Relaxed structures: Ge5Si

Films of Ge5Si with (010) faces were cut to different thicknesses. Hydrogen caps every broken bond. Indices refer to the conventional cell of the ordered crystal (Imm2). On the cubic axes of the simpler crystal in which Si and Ge aren't told apart, (010) is of the type {110}. The in-plane lattice was held at the bulk's, and all atoms relaxed.

The (010) surface of Ge5Si (Imm2), 6.1 Å film, hydrogen-capped, relaxed in r2SCAN (VASP):
10
Lattice="3.9838 0 0 0.0001 5.6269 0 0 0 19.6046" pbc="T T F"
H 1.992 1.935 6.613
H 0 5.064 6.577
Ge 1.992 2.815 7.876
Ge 0 4.207 7.855
Ge 0 0.048 9.802
Si 1.992 1.406 9.802
Ge 1.992 2.815 11.728
Ge 0 4.207 11.749
H 1.992 1.935 12.992
H 0 5.064 13.027

The (010) surface of Ge5Si (Imm2), 12.1 Å film, hydrogen-capped, relaxed in r2SCAN (VASP):
16
Lattice="3.9838 0 0 0.0001 5.6269 0 0 0 25.6624" pbc="T T F"
H 0 5.062 6.619
H 1.992 1.931 6.659
Ge 1.992 2.813 7.921
Ge 0 4.205 7.898
Ge 0 0.046 9.85
Si 1.992 1.407 9.852
Ge 1.992 2.796 11.807
Ge 0 4.225 11.831
Ge 1.992 1.411 13.831
Ge 0 5.61 13.855
Ge 1.992 2.859 15.813
Si 0 4.221 15.81
Ge 0 0 17.741
Ge 1.992 1.391 17.765
H 1.992 2.249 19.044
H 0 4.744 19.004

The (010) surface of Ge5Si (Imm2), 18.2 Å film, hydrogen-capped, relaxed in r2SCAN (VASP):
22
Lattice="3.9838 0 0 0.0001 5.6269 0 0 0 31.7202" pbc="T T F"
H 1.992 1.928 6.695
H 0 5.062 6.653
Ge 0 4.204 7.932
Ge 1.992 2.812 7.957
Ge 0 0.044 9.886
Si 1.992 1.406 9.889
Ge 1.992 2.795 11.846
Ge 0 4.224 11.87
Ge 1.992 1.41 13.874
Ge 0 5.609 13.898
Ge 1.992 2.859 15.86
Si 0 4.223 15.86
Ge 1.992 1.41 17.847
Ge 0 5.609 17.822
Ge 0 4.224 19.85
Ge 1.992 2.795 19.874
Ge 0 0.044 21.835
Si 1.992 1.406 21.831
Ge 1.992 2.812 23.763
Ge 0 4.204 23.788
H 1.992 1.928 25.025
H 0 5.062 25.067
